Relaxed structures: Zr2Ti4NbN7

The amount of O in Zr2Ti4NbN7 was varied, by putting it in place of one N atom (site 2 of 4) in cells of 42 and 14 atoms. In each cell the atoms and the lattice relaxed.

Zr2Ti4NbN7 (R-3m), relaxed in r2SCAN+D3(BJ)-ATM:
{"group": "R-3m", "cell": {"a": 3.079, "c": 52.852}, "sites": [["N", "3a", 0, 0, 0], ["N", "6c", 0, 0, 0.1419], ["N", "6c", 0, 0, 0.2882], ["N", "6c", 0, 0, 0.4237], ["Nb", "3b", 0, 0, 0.5], ["Ti", "6c", 0, 0, 0.0678], ["Ti", "6c", 0, 0, 0.356], ["Zr", "6c", 0, 0, 0.217]]}

Zr2Ti4NbN7 (R-3m), relaxed in HISS:
{"group": "R-3m", "cell": {"a": 3.056, "c": 52.589}, "sites": [["N", "3a", 0, 0, 0], ["N", "6c", 0, 0, 0.1417], ["N", "6c", 0, 0, 0.2882], ["N", "6c", 0, 0, 0.4235], ["Nb", "3b", 0, 0, 0.5], ["Ti", "6c", 0, 0, 0.0679], ["Ti", "6c", 0, 0, 0.356], ["Zr", "6c", 0, 0, 0.217]]}

O substituting for N (site 2 of 4) in Zr2Ti4NbN7 (R-3m), 4.76% O, relaxed in r2SCAN:
42
Lattice="0 -5.3474 0.0008 -4.631 -2.6737 -0.0008 1.5394 -0.8887 -17.689" pbc="T T T"
Ti -1.553 -4.451 -16.554
Ti -3.091 -7.13 -16.433
Ti -0.001 -1.78 -16.433
N -3.082 -5.341 -15.286
N -0.013 -5.34 -15.286
N -1.546 -2.681 -15.286
Ti -1.546 -6.22 -14.085
Ti -3.074 -3.573 -14.082
Ti -0.017 -3.572 -14.085
N -3.09 -7.128 -12.893
N -1.546 -4.455 -12.885
N -0.003 -1.781 -12.893
Zr -3.088 -5.346 -11.516
Zr -0.005 -5.344 -11.515
Zr -1.545 -2.674 -11.516
N -1.546 -6.239 -10.17
N -0.001 -3.562 -10.17
N -3.091 -3.563 -10.149
Nb -3.09 -7.11 -8.852
Nb -1.53 -4.464 -8.853
Nb -0.019 -1.79 -8.852
N 0.022 -5.36 -7.541
N -3.091 -5.321 -7.541
N -1.568 -2.683 -7.541
Zr -1.545 -6.235 -6.217
Zr -0.004 -3.566 -6.217
Zr -3.087 -3.565 -6.127
N -3.088 -7.133 -4.786
N -1.55 -4.452 -4.784
N 0.002 -1.78 -4.786
Ti -3.086 -5.463 -3.64
Ti -0.104 -5.288 -3.642
Ti -1.443 -2.618 -3.64
N -1.545 -6.238 -2.395
O -3.088 -3.564 -2.401
N -0.001 -3.564 -2.395
Ti -3.09 -7.011 -1.158
Ti -1.439 -4.516 -1.153
Ti -0.104 -1.839 -1.158
N -3.088 -5.337 -0.007
N -4.62 -2.68 -0.007
N -1.553 -2.678 -0.007

O substituting for N (site 2 of 4) in Zr2Ti4NbN7 (R-3m), 4.76% O, relaxed in PBEsol:
42
Lattice="0.0001 -5.3085 0.0006 -4.5973 -2.6542 -0.0006 1.5292 -0.8829 -17.5636" pbc="T T T"
Ti -1.54 -4.419 -16.423
Ti -3.067 -7.079 -16.331
Ti 0 -1.767 -16.331
N -3.06 -5.304 -15.18
N -0.01 -5.302 -15.18
N -1.534 -2.661 -15.18
Ti -1.534 -6.181 -13.985
Ti -3.057 -3.544 -13.982
Ti -0.011 -3.544 -13.985
N -3.067 -7.076 -12.81
N -1.534 -4.423 -12.804
N -0.002 -1.769 -12.81
Zr -3.066 -5.308 -11.436
Zr -0.004 -5.306 -11.436
Zr -1.534 -2.654 -11.436
N -1.534 -6.193 -10.085
N -3.068 -3.537 -10.07
N -0.001 -3.537 -10.085
Nb -3.067 -7.063 -8.789
Nb -1.523 -4.429 -8.789
Nb -0.014 -1.775 -8.789
N -3.068 -5.288 -7.496
N 0.017 -5.318 -7.495
N -1.551 -2.661 -7.496
Zr -1.534 -6.19 -6.162
Zr -0.003 -3.539 -6.162
Zr -3.064 -3.54 -6.092
N -3.065 -7.086 -4.746
N -1.542 -4.418 -4.745
N 0.007 -1.765 -4.746
Ti -3.063 -5.414 -3.612
Ti -0.094 -5.254 -3.614
Ti -1.44 -2.603 -3.612
N -1.534 -6.193 -2.377
O -3.065 -3.539 -2.379
N -0.001 -3.538 -2.377
Ti -3.068 -6.971 -1.15
Ti -0.094 -1.821 -1.15
Ti -1.438 -4.478 -1.146
N -3.066 -5.295 -0.006
N -4.585 -2.662 -0.006
N -1.544 -2.66 -0.006

O substituting for N (site 2 of 4) in Zr2Ti4NbN7 (R-3m), 4.76% O, relaxed in r2SCAN+D3(BJ)-ATM:
42
Lattice="0 -5.3349 0.0007 -4.6201 -2.6675 -0.0007 1.536 -0.8868 -17.651" pbc="T T T"
Ti -1.549 -4.441 -16.516
Ti -3.083 -7.114 -16.403
Ti -0.001 -1.775 -16.403
N -3.075 -5.329 -15.255
N -0.012 -5.328 -15.255
N -1.542 -2.675 -15.255
Ti -1.542 -6.207 -14.056
Ti -3.069 -3.563 -14.054
Ti -0.016 -3.564 -14.056
N -3.083 -7.111 -12.869
N -1.542 -4.445 -12.861
N -0.003 -1.777 -12.869
Zr -3.081 -5.333 -11.493
Zr -0.005 -5.332 -11.492
Zr -1.542 -2.667 -11.493
N -1.543 -6.225 -10.148
N -3.084 -3.555 -10.127
N -0.001 -3.553 -10.148
Nb -3.084 -7.093 -8.833
Nb -1.525 -4.455 -8.834
Nb -0.019 -1.785 -8.833
N -3.084 -5.31 -7.525
N 0.021 -5.347 -7.523
N -1.564 -2.677 -7.525
Zr -1.542 -6.22 -6.199
Zr -0.004 -3.557 -6.199
Zr -3.079 -3.557 -6.114
N -3.081 -7.118 -4.772
N -1.547 -4.441 -4.77
N 0.004 -1.776 -4.772
Ti -3.078 -5.447 -3.63
Ti -0.101 -5.277 -3.632
Ti -1.442 -2.613 -3.63
N -1.541 -6.224 -2.389
O -3.081 -3.556 -2.393
N -0.001 -3.556 -2.389
Ti -3.083 -6.998 -1.155
Ti -1.439 -4.504 -1.151
Ti -0.101 -1.833 -1.155
N -3.081 -5.324 -0.007
N -4.609 -2.674 -0.007
N -1.55 -2.672 -0.007

O substituting for N (site 2 of 4) in Zr2Ti4NbN7 (R-3m), 4.76% O, relaxed in HISS:
42
Lattice="0.0004 -5.3088 0.0015 -4.5977 -2.6541 -0.0015 1.5239 -0.8798 -17.5311" pbc="T T T"
Ti -1.551 -4.413 -16.445
Ti -3.07 -7.075 -16.238
Ti -0.005 -1.767 -16.238
N -3.056 -5.296 -15.147
N -0.022 -5.296 -15.147
N -1.539 -2.668 -15.147
Ti -1.541 -6.145 -13.97
Ti -3.027 -3.561 -13.963
Ti -0.046 -3.556 -13.97
N -3.07 -7.076 -12.772
N -0.004 -1.767 -12.772
N -1.538 -4.421 -12.75
Zr -3.063 -5.306 -11.401
Zr -0.014 -5.3 -11.401
Zr -1.534 -2.657 -11.401
N -1.54 -6.199 -10.089
N -3.075 -3.533 -10.071
N 0.001 -3.53 -10.089
Nb -3.074 -7.059 -8.772
Nb -1.519 -4.431 -8.782
Nb -0.021 -1.771 -8.772
N -3.07 -5.273 -7.472
N 0.026 -5.324 -7.465
N -1.566 -2.668 -7.472
Zr -1.536 -6.189 -6.193
Zr -0.006 -3.538 -6.193
Zr -3.065 -3.539 -6.07
N -3.066 -7.07 -4.746
N -1.531 -4.425 -4.74
N -0.008 -1.773 -4.746
Ti -3.066 -5.45 -3.599
Ti -0.126 -5.236 -3.602
Ti -1.411 -2.583 -3.599
N -1.535 -6.192 -2.377
O -3.066 -3.538 -2.384
N -0.002 -3.537 -2.377
Ti -3.069 -6.932 -1.155
Ti -1.4 -4.501 -1.151
Ti -0.128 -1.839 -1.155
N -3.065 -5.305 -0.008
N -4.593 -2.657 -0.008
N -1.536 -2.656 -0.008

O substituting for N (site 2 of 4) in Zr2Ti4NbN7 (R-3m), 4.76% O, relaxed in HSE06:
42
Lattice="0.0001 -5.3182 0.0015 -4.6057 -2.659 -0.0015 1.5265 -0.8813 -17.5831" pbc="T T T"
Ti -1.552 -4.422 -16.479
Ti -3.077 -7.09 -16.306
Ti -0.004 -1.767 -16.306
N -3.064 -5.308 -15.191
N -0.021 -5.306 -15.191
N -1.541 -2.67 -15.191
Ti -1.541 -6.17 -14.002
Ti -3.048 -3.558 -13.997
Ti -0.033 -3.558 -14.002
N -3.076 -7.088 -12.814
N -1.54 -4.429 -12.796
N -0.005 -1.769 -12.814
Zr -3.072 -5.316 -11.439
Zr -0.013 -5.311 -11.436
Zr -1.538 -2.659 -11.439
N -1.543 -6.208 -10.109
N -3.079 -3.541 -10.096
N -0.001 -3.537 -10.109
Nb -3.08 -7.076 -8.799
Nb -1.525 -4.438 -8.805
Nb -0.018 -1.772 -8.799
N -3.077 -5.286 -7.501
N 0.024 -5.332 -7.495
N -1.566 -2.67 -7.501
Zr -1.539 -6.199 -6.204
Zr -0.007 -3.545 -6.204
Zr -3.07 -3.546 -6.089
N -3.072 -7.087 -4.759
N -1.539 -4.429 -4.754
N -0.004 -1.773 -4.759
Ti -3.07 -5.451 -3.617
Ti -0.121 -5.249 -3.619
Ti -1.42 -2.593 -3.617
N -1.538 -6.204 -2.383
O -3.071 -3.545 -2.389
N -0.002 -3.543 -2.383
Ti -3.074 -6.955 -1.154
Ti -0.12 -1.838 -1.154
Ti -1.413 -4.502 -1.149
N -3.071 -5.311 -0.007
N -4.597 -2.664 -0.008
N -1.541 -2.662 -0.007

O substituting for N (site 2 of 4) in Zr2Ti4NbN7 (R-3m), 14.3% O, relaxed in r2SCAN:
14
Lattice="-3.0877 0 0 1.5438 -2.674 0 1.5438 0.8913 17.7252" pbc="T T T"
N 0 0 -0.001
Ti -1.544 -0.891 1.187
N 0 -1.783 2.418
Ti 0 0 3.62
N -1.544 -0.891 4.801
Zr 0 -1.783 6.182
N 0 0 7.538
Nb -1.544 -0.891 8.838
N 0 -1.783 10.162
Zr 0 0 11.546
N 1.544 -0.891 12.94
Ti 0 -1.783 13.996
O 0 0 15.329
Ti 1.544 -0.891 16.658

O substituting for N (site 2 of 4) in Zr2Ti4NbN7 (R-3m), 14.3% O, relaxed in PBEsol:
14
Lattice="-3.0663 0 0 1.5332 -2.6555 0 1.5332 0.8852 17.5907" pbc="T T T"
N 0 0 -0.001
Ti -1.533 -0.885 1.18
N 0 -1.77 2.395
Ti 0 0 3.592
N -1.533 -0.885 4.759
Zr 0 -1.77 6.134
N 0 0 7.491
Nb -1.533 -0.885 8.774
N 0 -1.77 10.08
Zr 0 0 11.457
N 1.533 -0.885 12.843
Ti 0 -1.77 13.9
O 0 0 15.214
Ti 1.533 -0.885 16.522

O substituting for N (site 2 of 4) in Zr2Ti4NbN7 (R-3m), 14.3% O, relaxed in r2SCAN+D3(BJ)-ATM:
14
Lattice="-3.0806 0 0 1.5403 -2.6679 0 1.5403 0.8893 17.6838" pbc="T T T"
Ti -1.54 -0.889 1.183
N 0 -1.779 2.41
Ti 0 0 3.609
N -1.54 -0.889 4.786
Zr 0 -1.779 6.166
N 0 0 7.52
Nb -1.54 -0.889 8.819
N 0 -1.779 10.14
Zr 0 0 11.522
N 1.54 -0.889 12.914
Ti 0 -1.779 13.969
O 0 0 15.294
Ti 1.54 -0.889 16.616
N 1.54 0.889 17.682

O substituting for N (site 2 of 4) in Zr2Ti4NbN7 (R-3m), 14.3% O, relaxed in HISS:
14
Lattice="-3.0602 0 0 1.5301 -2.6502 0 1.5301 0.8834 17.6061" pbc="T T T"
N 0 0 0.012
Ti -1.53 -0.883 1.157
N 0 -1.767 2.41
Ti 0 0 3.597
N -1.53 -0.883 4.752
Zr 0 -1.767 6.137
N 0 0 7.481
Nb -1.53 -0.883 8.776
N 0 -1.767 10.094
Zr 0 0 11.473
N 1.53 -0.883 12.863
Ti 0 -1.767 13.887
O 0 0 15.229
Ti 1.53 -0.883 16.574

O substituting for N (site 2 of 4) in Zr2Ti4NbN7 (R-3m), 14.3% O, relaxed in HSE06:
14
Lattice="-3.0673 0 0 1.5337 -2.6564 0 1.5337 0.8855 17.6572" pbc="T T T"
N 0 0 0.007
Ti -1.534 -0.885 1.168
N 0 -1.771 2.414
Ti 0 0 3.612
N -1.534 -0.885 4.77
Zr 0 -1.771 6.155
N 0 0 7.511
Nb -1.534 -0.885 8.802
N 0 -1.771 10.118
Zr 0 0 11.505
N 1.534 -0.885 12.896
Ti 0 -1.771 13.927
O 0 0 15.273
Ti 1.534 -0.885 16.613
